Relaxed structures: Sn4PtS10

One point defect at a time was put into Sn4PtS10: S vacancy (site 4 of 5); Sn vacancy (site 2 of 2). The perfect cell has 45 atoms. Its lattice was held, and the atoms relaxed.

A neutral S vacancy (site 4 of 5) in Sn4PtS10 (P-3m1), 45-atom cell, relaxed in r2SCAN+D3(BJ):
44
Lattice="5.4506 3.1469 0 5.4506 -3.1469 0 0 0 -28.9748" pbc="T T T"
S 3.637 -1.905 -27.458
S 7.27 -1.905 -27.458
S 5.453 1.242 -27.463
Sn 5.453 -2.952 -25.987
Sn 3.637 0.199 -25.988
Sn 7.27 0.199 -25.988
S 1.815 -0.85 -24.516
S 9.092 -0.85 -24.516
S 5.453 -0.841 -24.52
S 3.762 -1.873 -21.555
S 7.145 -1.873 -21.555
S 5.453 1.353 -21.147
Sn 3.432 0.201 -20.227
Sn 7.475 0.201 -20.227
Sn 5.453 -2.862 -19.371
S 2.155 -1.15 -18.488
S 8.752 -1.15 -18.488
S 1.8 0.816 -15.702
S 5.453 0.816 -15.721
S 9.107 0.816 -15.702
Pt 3.636 -0.233 -14.53
Pt 7.271 -0.233 -14.53
Pt 5.453 2.913 -14.512
S 5.453 -1.275 -13.347
S 3.627 1.864 -13.343
S 7.28 1.864 -13.343
S 1.818 0.91 -10.482
S 5.453 0.912 -10.482
S 9.089 0.91 -10.482
Sn 3.637 -0.133 -9.011
Sn 7.27 -0.133 -9.011
Sn 5.453 3.014 -9.008
S 5.453 -1.176 -7.539
S 3.636 1.969 -7.54
S 7.271 1.969 -7.54
S 3.637 -2.077 -4.486
S 7.27 -2.077 -4.486
S 5.453 1.07 -4.486
Sn 5.453 -3.121 -3.014
Sn 3.637 0.026 -3.014
Sn 7.27 0.026 -3.014
S 1.82 -1.018 -1.544
S 5.453 -1.018 -1.544
S 9.087 -1.018 -1.544

A neutral S vacancy (site 4 of 5) in Sn4PtS10 (P-3m1), 45-atom cell, relaxed in rVV10:
44
Lattice="5.5736 3.2179 0 5.5736 -3.2179 0 0 0 -28.3822" pbc="T T T"
S 3.718 -1.964 -26.953
S 7.435 -1.964 -26.953
S 5.577 1.253 -26.961
Sn 5.577 -3.033 -25.456
Sn 3.719 0.192 -25.457
Sn 7.434 0.192 -25.457
S 1.853 -0.877 -23.956
S 5.577 -0.865 -23.964
S 9.3 -0.877 -23.956
S 3.86 -1.906 -21.159
S 7.293 -1.906 -21.159
S 5.577 1.4 -20.773
Sn 3.514 0.226 -19.833
Sn 7.639 0.226 -19.833
Sn 5.577 -2.933 -18.915
S 2.213 -1.171 -18.051
S 8.94 -1.171 -18.051
S 1.835 0.849 -15.404
S 5.577 0.849 -15.43
S 9.318 0.849 -15.404
Pt 3.719 -0.222 -14.22
Pt 7.434 -0.222 -14.22
Pt 5.577 2.994 -14.197
S 5.577 -1.286 -13.024
S 3.707 1.921 -13.018
S 7.446 1.921 -13.018
S 1.858 0.933 -10.335
S 5.577 0.936 -10.336
S 9.295 0.933 -10.335
Sn 3.719 -0.131 -8.836
Sn 7.434 -0.131 -8.836
Sn 5.577 3.088 -8.831
S 5.577 -1.194 -7.336
S 3.717 2.02 -7.338
S 7.436 2.02 -7.338
S 3.719 -2.144 -4.456
S 1.861 1.074 -4.456
S 5.577 1.074 -4.455
Sn 5.577 -3.209 -2.956
Sn 3.718 0.009 -2.956
Sn 7.435 0.009 -2.956
S 1.861 -1.055 -1.459
S 5.577 -1.056 -1.459
S 9.292 -1.055 -1.459

A neutral Sn vacancy (site 2 of 2) in Sn4PtS10 (P-3m1), 45-atom cell, relaxed in r2SCAN+D3(BJ):
44
Lattice="5.4506 3.1469 0 5.4506 -3.1469 0 0 0 -28.9748" pbc="T T T"
S 1.972 1.027 -27.559
S 3.8 -2.142 -27.545
S 5.594 1.005 -27.546
Sn 0.15 -0.03 -26.077
Sn 3.794 -0.03 -26.077
Sn 7.422 -0.036 -26.071
S 1.972 -1.071 -24.614
S 5.607 -1.079 -24.597
S 3.787 2.068 -24.597
S 3.793 -1.986 -21.497
S 7.427 -1.986 -21.496
S 5.611 1.161 -21.497
Sn 5.611 -3.032 -20.025
Sn 3.794 0.115 -20.025
Sn 7.428 0.116 -20.024
S 1.977 -0.93 -18.552
S 5.61 -0.93 -18.552
S 9.245 -0.93 -18.552
S 3.795 -1.915 -15.631
S 7.43 -1.914 -15.631
S 5.614 1.231 -15.631
Pt 5.613 -2.963 -14.449
Pt 3.796 0.184 -14.449
Pt 7.43 0.184 -14.447
S 1.979 -0.863 -13.266
S 5.612 -0.865 -13.265
S 9.248 -0.865 -13.265
S 3.773 -1.87 -10.346
S 7.427 -1.856 -10.346
S 5.631 1.277 -10.346
Sn 5.604 -2.908 -8.89
Sn 3.8 0.239 -8.89
Sn 7.427 0.228 -8.843
S 1.977 -0.789 -7.394
S 5.591 -0.824 -7.401
S 9.263 -0.824 -7.401
S 7.426 0.255 -4.656
S 5.475 -2.46 -3.976
S 3.926 0.688 -3.975
Sn 1.976 -0.72 -3.681
Sn 7.424 -0.38 -2.311
S 5.475 -1.792 -2.012
S 3.923 1.356 -2.011
S 7.424 1.797 -1.334
